Relaxed structures: SrMgO4

Superlattices of SrMgO4 and BaMgO4 were built with (001) interfaces. Each has n planes of Sr and then n of Ba, and n was varied. Indices refer to the conventional cell of the ordered crystal (C2). Each stands free: its atoms and lattice relaxed, so the two kinds of layer share one in-plane lattice. The two pure crystals are given unstrained, in the same structure.

BaSrMg2O8 (C2), 1 + 1 superlattice, relaxed in PBEsol (VASP):
{"group": "C2", "cell": {"a": 6.581, "b": 3.831, "c": 12.109, "beta": 92.35}, "sites": [["Ba", "2a", 0, 0.9804, 0], ["Mg", "4c", 0.2472, 0.1645, 0.7417], ["O", "4c", 0.063, 0.7486, 0.8045], ["O", "4c", 0.0693, 0.2475, 0.3203], ["O", "4c", 0.1623, 0.4793, 0.8774], ["O", "4c", 0.1672, 0.9796, 0.3954], ["Sr", "2b", 0, 0.4962, 0.5]]}

BaSrMg2O8 (C2), 1 + 1 superlattice, relaxed in r2SCAN (VASP):
{"group": "C2", "cell": {"a": 6.57, "b": 3.86, "c": 12.181, "beta": 92.22}, "sites": [["Ba", "2a", 0, 0.979, 0], ["Mg", "4c", 0.2469, 0.1655, 0.7414], ["O", "4c", 0.0624, 0.7511, 0.8039], ["O", "4c", 0.0693, 0.2498, 0.3201], ["O", "4c", 0.1602, 0.4766, 0.8755], ["O", "4c", 0.1662, 0.9779, 0.3941], ["Sr", "2b", 0, 0.4948, 0.5]]}

BaSrMg2O8 (C2), 2 + 2 superlattice, relaxed in HSE06 (VASP):
{"group": "C2", "cell": {"a": 6.547, "b": 3.884, "c": 24.341, "beta": 92.45}, "sites": [["Ba", "4c", 0.2461, 0.7325, 0.8708], ["Mg", "2a", 0, 0.9113, 0], ["Mg", "2b", 0, 0.9126, 0.5], ["Mg", "4c", 0.0079, 0.4119, 0.2583], ["O", "4c", 0.0809, 0.7284, 0.6744], ["O", "4c", 0.0886, 0.2276, 0.9331], ["O", "4c", 0.0886, 0.2284, 0.4326], ["O", "4c", 0.0964, 0.7275, 0.1913], ["O", "4c", 0.1757, 0.999, 0.7096], ["O", "4c", 0.1834, 0.4988, 0.4679], ["O", "4c", 0.1835, 0.4996, 0.9676], ["O", "4c", 0.1912, 0.9994, 0.2259], ["Sr", "4c", 0.2461, 0.2506, 0.6208]]}

BaSrMg2O8 (C2), 2 + 2 superlattice, relaxed in PBEsol (VASP):
{"group": "C2", "cell": {"a": 6.582, "b": 3.83, "c": 24.217, "beta": 92.35}, "sites": [["Ba", "4c", 0.2472, 0.7304, 0.8708], ["Mg", "2a", 0, 0.913, 0], ["Mg", "2b", 0, 0.9162, 0.5], ["Mg", "4c", 0.0055, 0.4146, 0.2583], ["O", "4c", 0.08, 0.7296, 0.6731], ["O", "4c", 0.0847, 0.2294, 0.9321], ["O", "4c", 0.0856, 0.2296, 0.4315], ["O", "4c", 0.0904, 0.7294, 0.1905], ["O", "4c", 0.1779, 0.9975, 0.7106], ["O", "4c", 0.1835, 0.4973, 0.469], ["O", "4c", 0.1841, 0.4989, 0.9685], ["O", "4c", 0.1897, 0.9985, 0.227], ["Sr", "4c", 0.2472, 0.2462, 0.6208]]}

BaSrMg2O8 (C2), 2 + 2 superlattice, relaxed in r2SCAN (VASP):
{"group": "C2", "cell": {"a": 6.571, "b": 3.859, "c": 24.36, "beta": 92.21}, "sites": [["Ba", "4c", 0.2467, 0.229, 0.3707], ["Mg", "2a", 0, 0.4173, 0], ["Mg", "2b", 0, 0.4137, 0.5], ["Mg", "4c", 0.0063, 0.9155, 0.7586], ["O", "4c", 0.0805, 0.2279, 0.1736], ["O", "4c", 0.0863, 0.7267, 0.433], ["O", "4c", 0.087, 0.728, 0.9322], ["O", "4c", 0.093, 0.2266, 0.6916], ["O", "4c", 0.1774, 0.4998, 0.2106], ["O", "4c", 0.1839, 0.9997, 0.9693], ["O", "4c", 0.1844, 0.0013, 0.4687], ["O", "4c", 0.1909, 0.5011, 0.7274], ["Sr", "4c", 0.2468, 0.7448, 0.1207]]}

BaMgO4 (C2), relaxed in PBEsol (VASP):
{"group": "C2", "cell": {"a": 6.628, "b": 3.889, "c": 6.917, "beta": 116.49}, "sites": [["Ba", "2a", 0, 0.0145, 0], ["Mg", "2b", 0, 0.3381, 0.5], ["O", "4c", 0.2179, 0.0191, 0.7619], ["O", "4c", 0.2454, 0.7506, 0.6214]]}

BaMgO4 (C2), relaxed in r2SCAN (VASP):
{"group": "C2", "cell": {"a": 6.617, "b": 3.919, "c": 6.966, "beta": 116.41}, "sites": [["Ba", "2a", 0, 0.0159, 0], ["Mg", "2b", 0, 0.3368, 0.5], ["O", "4c", 0.218, 0.0216, 0.7584], ["O", "4c", 0.2453, 0.7481, 0.6206]]}
